Trigonal In4GaN2As3 from first principles

In4GaN2As3 was derived from In4GaP2As3 (R3m; itself made from InAs by substitution) by replacing P by N.

Structure relaxed by PBEsol in the program VASP. Relaxed separately: the machine-learned potential PET-OMat-S.

Computing times, on virtual CPUs of a shared server
Method | k-points | One run
PBEsol (VASP) | 8×8×8 | 3.9 min on 4 CPUs
PET-OMat-S | n/a | under 1 s on 1 CPU
One run is the wall time to compute the 10-atom cell from scratch, at fixed geometry with those k-points, plus any analysis of its bands, orbitals and charges, which differs between methods.

A machine-learned potential finds that this structure, once disturbed, distorts and gains at least 85 meV per atom. The density of states is a broadened average over interpolated bands, and can be 20% or more from the value at the Fermi level itself.

The crystal is trigonal (R3m). Its primitive cell in extended XYZ format, in Å:
10
Lattice="3.9111 0 0 -1.9555 -3.3871 0 0 2.2581 -16.4774" pbc="T T T"
N 1.956 -1.129 -16.111
N 1.956 1.129 -13.375
Ga 0 0 -12.937
As 0 0 -10.469
As 1.956 -1.129 -6.719
As 0 -2.258 -2.968
In 1.956 1.129 -15.529
In 1.956 -1.129 -9.32
In 0 -2.258 -5.546
In 0 0 -1.771

Method | Formation energy (eV/atom) | Volume per atom (Å³) | Density of states at E_F (states/eV per atom)
PBEsol | 0.132 | 21.83 | 0.12
PET-OMat-S | 0.131 | 22.94 | n/a

It has no band gap in PBEsol.

At 0 K, PET-OMat-S finds it unstable against strain. In PBEsol it is unstable against its elements.